Orthorhombic Li4FeAs2 from first principles

Li4FeAs2 was built from Li4FeN2 (Immm) by replacing N by As.

VASP relaxed the cell in PBEsol, with PBE PAW potentials (Li_sv, Fe, As), a 520 eV cutoff, Gaussian smearing of 0.1 eV. That geometry also served for the hybrid HSE06 (our DFT code).

Computing times, on virtual CPUs of a shared AMD EPYC server
Method | k-points | One run
PBEsol (VASP) | 11×11×11 | not given
r2SCAN (our DFT code) | 11×11×11 | 86 s on 2 CPUs
HSE06 (our DFT code) | 9×9×9 | 68 s on 16 CPUs
HISS (our DFT code) | 6×6×6 | 63 s on 6 CPUs
PBEsol+DMFT (w2dynamics) | 10×10×10 | not given
One run is the wall time to compute the 7-atom cell from scratch, at fixed geometry with those k-points, plus any analysis of its bands, orbitals and charges, which differs between methods. DMFT's k-points and times are for primitive cells, which can have fewer atoms, and one run covers its bands and all the iterations of its loop.

A machine-learned potential finds that this structure, once disturbed, distorts and gains at least 94 meV per atom. The anisotropy is the energy with the spins across an axis, as a mean over such directions, less that with them along it. Here that axis is the orthorhombic axis of 11.01 Å. It is the spin-orbit part alone, with no dipolar or shape energy, for a perfectly ordered crystal at 0 K, from the magnetic force theorem on a finer k-mesh than the one listed (in the first method, 18×18×18). In tests on 17 metals, PBEsol gave the measured sign for 16, but came within a factor of two for only 10. HSE06 tends to make a metal's bands too wide and its moments too large, so a GGA is often nearer to measurement. Bulk Li4FeAs2 was computed with parallel spins. At its relaxed geometry under PBEsol, one antiparallel start ends about 120 meV per magnetic atom higher, and no other order was tried.

The crystal is orthorhombic (Immm). Its primitive cell in POSCAR format:
Li4FeAs2
1.0
-2.0403 3.4753 5.5043
2.0403 -3.4753 5.5043
2.0403 3.4753 -5.5043
Li As Fe
4 2 1
Direct
0.6377 0.3503 0.2873
0.3623 0.6497 0.7127
0.063 0.3503 0.7127
0.937 0.6497 0.2873
0.2046 0.2046 0
0.7954 0.7954 0
0 0 0

Property | PBEsol | HSE06
Formation energy (eV/atom) | −0.171 | n/a
Spin moment per atom (μB) | 0.40 | 0.43
Volume per atom (Å³) | 22.30 | n/a
Magnetocrystalline anisotropy (positive for an easy axis), in meV/atom | 0.138 | n/a

It has no band gap in PBEsol, and the states at the Fermi level are mainly Fe d. It has none in HSE06 either. LDA in our DFT code disagrees on the magnetocrystalline anisotropy (positive for an easy axis), giving 0.283 meV/atom. r2SCAN in our DFT code disagrees on the volume per atom, giving 24.61 Å³. The machine-learned potential MACE-MPA-0 has no result, as it relaxes the crystal to another structure. Dynamical mean-field theory (PBEsol+DMFT in w2dynamics; U = 7.2 eV and J = 0.82 eV on Fe d; a static U of 2 eV on As p) describes the paramagnet at 600 K. Such results depend on U and J, and a gap is typically 0.6 eV off. The paramagnet is an insulator, whose states are 32% Fe d just below the gap and 9% just above. It has a gap of about 0.7 eV and unscreened d moments of up to 3.9 μB.

At 0 K, PBEsol in our DFT code finds no imaginary vibration at the zone centre.